Relaxed structures: NiB

Films of NiB with (001) faces were cut to different thicknesses. Each has the bulk's composition, and bare surfaces. The in-plane lattice was held at the bulk's, and all atoms relaxed.

The (001) surface of NiB (Cmcm), 5.9 Å film, relaxed in PBEsol:
8
Lattice="3.9283 -0.0007 0 -1.0632 2.6883 0 0 0 17.4532" pbc="T T F"
B 0.001 1.555 6.549
Ni 1.937 2.32 6.611
Ni 1.018 0.403 7.94
B 2.93 1.159 7.975
B -0.065 1.529 9.478
Ni 1.847 2.285 9.513
Ni 0.928 0.367 10.842
B 2.864 1.133 10.905

The (001) surface of NiB (Cmcm), 7.4 Å film, relaxed in PBEsol:
10
Lattice="3.9283 -0.0007 0 -1.0632 2.6883 0 0 0 18.9377" pbc="T T F"
B -0.033 1.541 6.547
Ni 1.897 2.305 6.61
Ni 0.985 0.39 7.959
B 2.904 1.149 7.978
B -0.088 1.519 9.469
Ni 1.843 2.283 9.469
Ni 0.985 0.39 10.978
B 2.904 1.149 10.96
Ni 1.897 2.305 12.328
B -0.033 1.541 12.391

The (001) surface of NiB (Cmcm), 8.9 Å film, relaxed in PBEsol:
12
Lattice="3.9283 -0.0007 0 -1.0632 2.6883 0 0 0 20.4221" pbc="T T F"
B 0.015 1.56 6.545
Ni 1.946 2.324 6.611
Ni 1.032 0.408 7.95
B 2.95 1.167 7.978
B -0.062 1.53 9.47
Ni 1.873 2.295 9.485
Ni 0.992 0.393 10.937
B 2.927 1.158 10.952
B -0.085 1.521 12.444
Ni 1.833 2.279 12.472
Ni 0.919 0.364 13.811
B 2.85 1.127 13.877

The (001) surface of NiB (Cmcm), 10.4 Å film, relaxed in PBEsol:
14
Lattice="3.9283 -0.0007 0 -1.0632 2.6883 0 0 0 21.9065" pbc="T T F"
B -0.024 1.545 6.541
Ni 1.908 2.309 6.609
Ni 0.995 0.393 7.951
B 2.915 1.153 7.975
B -0.088 1.52 9.469
Ni 1.847 2.285 9.477
Ni 0.971 0.384 10.953
B 2.914 1.153 10.953
B -0.088 1.52 12.438
Ni 1.847 2.285 12.429
B 2.915 1.153 13.931
Ni 0.995 0.393 13.956
Ni 1.908 2.309 15.297
B -0.024 1.545 15.366
